Relaxed structures: MoSi3C4

One point defect at a time was put into MoSi3C4: Si-on-C antisite (site 8 of 8); Si vacancy (site 3 of 6); C-on-Si antisite (site 5 of 6). The perfect cell has 32 atoms. Its lattice was held, and the atoms relaxed.

A neutral Si-on-C antisite (site 8 of 8) in MoSi3C4 (Cm), 32-atom cell, relaxed in PBE:
32
Lattice="0 6.3014 0 0.6463 -3.1507 -5.4865 -10.4099 -1.5753 0.3116" pbc="T T T"
C 0.526 3.151 -5.376
C 0.589 0.01 -5.339
Si -8.004 1.576 -4.961
Si -7.956 -1.575 -4.908
C -2.054 -1.57 -4.726
C -2.063 1.568 -4.729
Si -0.137 -1.57 -4.519
Si -0.157 1.579 -4.529
C -4.76 -3.15 -4.096
Si -2.88 3.15 -4.11
C -4.685 -0.003 -4.038
Si -2.797 -0.002 -3.897
Si -5.389 1.571 -3.256
C -7.235 -1.571 -3.206
Si -5.374 -1.575 -3.236
C -7.256 1.569 -3.244
C 0.31 1.524 -2.653
C -10.057 -3.084 -2.332
Mo -7.969 0.001 -2.243
Mo -7.872 3.145 -2.183
C -2.353 -0.006 -2.01
Si -2.269 3.148 -2.029
Si -0.447 0 -1.789
Si -0.074 3.166 -1.773
C -4.972 -1.556 -1.383
C -4.971 1.547 -1.395
Si -3.135 1.415 -1.057
Si -3.139 4.879 -1.056
Mo -5.99 0.001 -0.637
Mo -5.889 3.14 -0.591
C -8.019 0.004 -0.192
C -7.952 3.149 -0.157

A neutral Si vacancy (site 3 of 6) in MoSi3C4 (Cm), 32-atom cell, relaxed in PBE:
31
Lattice="0 6.3014 0 0.6463 -3.1507 -5.4865 -10.4099 -1.5753 0.3116" pbc="T T T"
C 0.592 3.143 -5.467
C 0.567 -0.007 -5.403
Si -8.009 -1.583 -5.022
Si -7.933 1.571 -5.032
C -2.027 -1.575 -4.736
Si -0.125 -1.55 -4.677
Si -0.133 1.537 -4.681
C -2.036 1.586 -4.725
C -4.641 0.001 -3.905
Si -2.713 0.002 -3.866
C -4.648 3.168 -3.919
Si -2.679 3.163 -3.83
C -7.297 1.577 -3.27
C -7.336 -1.564 -3.22
Si -5.398 1.588 -3.161
Si -5.455 -1.575 -3.114
C -10.05 -2.973 -2.543
C -10.055 -0.203 -2.548
Mo -8.223 3.104 -2.254
Mo -8.235 0.065 -2.246
C -2.33 -0.003 -1.989
C -2.459 3.173 -1.985
Si -0.447 -0.014 -1.843
C -4.888 1.582 -1.344
C -4.982 4.713 -1.252
Si -2.991 1.606 -1.15
Si -3.046 4.712 -1.127
C -7.868 -0.003 -0.282
Mo -5.824 0.077 -0.343
C -7.884 3.139 -0.284
Mo -5.852 3.051 -0.331

A neutral C-on-Si antisite (site 5 of 6) in MoSi3C4 (Cm), 32-atom cell, relaxed in PBE:
32
Lattice="0 6.3014 0 0.6463 -3.1507 -5.4865 -10.4099 -1.5753 0.3116" pbc="T T T"
C 0.444 -0.002 -5.378
C 0.541 3.152 -5.367
Si -8.041 -1.577 -4.964
Si -7.988 1.574 -4.956
C -2.123 -1.717 -4.653
C -2.112 1.717 -4.646
Si -0.201 -1.607 -4.501
Si -0.177 1.607 -4.481
C -4.694 -0.001 -4.079
C -4.414 3.151 -4.017
Si -2.802 0.001 -3.883
C -2.793 3.151 -3.896
Si -5.33 -1.596 -3.282
Si -5.314 1.596 -3.277
C -7.24 -1.595 -3.243
C -7.212 1.598 -3.236
C 0.306 1.577 -2.606
C 0.248 4.727 -2.624
Mo -8.011 3.147 -2.268
Mo -7.831 0.005 -2.156
C -2.381 3.15 -2.152
C -2.348 0.002 -2.006
Si -0.433 0.009 -1.789
Si -0.471 3.143 -1.826
C -4.929 -1.588 -1.405
C -4.923 1.587 -1.401
Si -3.053 1.553 -1.145
Si -3.049 4.75 -1.143
Mo -5.954 3.147 -0.651
Mo -5.8 0.001 -0.566
C -8.006 3.141 -0.217
C -7.926 0.005 -0.149
